Monoclinic RbK3Zn2As2H2 from first principles

This crystal was built from K2ZnAsH (P21/m) by replacing 25% of the K by Rb in an ordered pattern.

How was it computed?
The geometry is from r2SCAN (our DFT code, 500 eV cutoff) under symmetry constraints. Values from the hybrid HSE06 (our DFT code) and PBEsol (our DFT code) follow a separate relaxation.

Computing times, on virtual CPUs of a shared AMD EPYC server
Method | k-points | One run
r2SCAN (our DFT code) | 4×6×3 | 76 s on 1 CPU
PBEsol (our DFT code) | 4×6×3 | 35 s on 1 CPU
r2SCAN+rVV10 (our DFT code) | 4×6×3 | 38 s on 1 CPU
HSE06 (our DFT code) | 3×4×2 | 90 s on 1 CPU
One run is the wall time to compute the 10-atom cell from scratch, at fixed geometry with those k-points, plus any analysis of its bands, orbitals and charges, which differs between methods. Semilocal runs correct the energies, forces and stresses of HSE06 (our DFT code) for a coarse k-mesh, and a single run's time leaves them out.

The HSE06 k-mesh is coarse, which can put its gap about 0.05 eV off.

Where are the atoms?
The crystal is monoclinic (Pm). Its primitive cell in extended XYZ format, in Å:
10
Lattice="6.9837 0 0.0032 0 4.1744 0 -3.2579 0 9.0567" pbc="T T T"
H 2.899 3.131 7.512
H 0.875 1.044 1.473
Rb -0.018 3.131 3.67
K 3.674 1.044 5.384
K -1.541 3.131 8.637
K 5.274 1.044 0.427
Zn 1.32 3.131 6.909
Zn 2.426 1.044 2.158
As 3.553 3.131 2.591
As 0.168 1.044 6.54

What does the calculation predict?
Property | Method and value
Band gap (eV) | r2SCAN gives 2.02, HSE06 gives 2.30, PBEsol gives 1.62
Formation energy (eV/atom) | r2SCAN gives −0.472, HSE06 gives −0.410, PBEsol gives −0.344
Volume per atom (Å³) | r2SCAN gives 26.41, HSE06 gives 26.93, PBEsol gives 25.77
Mean static permittivity | r2SCAN gives 9.2, PBEsol gives 10.5
Bulk modulus (GPa) | HSE06 gives 20, PBEsol gives 21

In r2SCAN the gap is indirect; the valence edge is mainly As p. MS0 in the program VASP has no result, as its relaxation didn't settle in 14 steps. The hybrid HSE06 in the program VASP has no result, as its relaxation didn't settle in 14 steps.

What is known of its stability?
At 0 K, r2SCAN finds no imaginary vibration at the zone centre.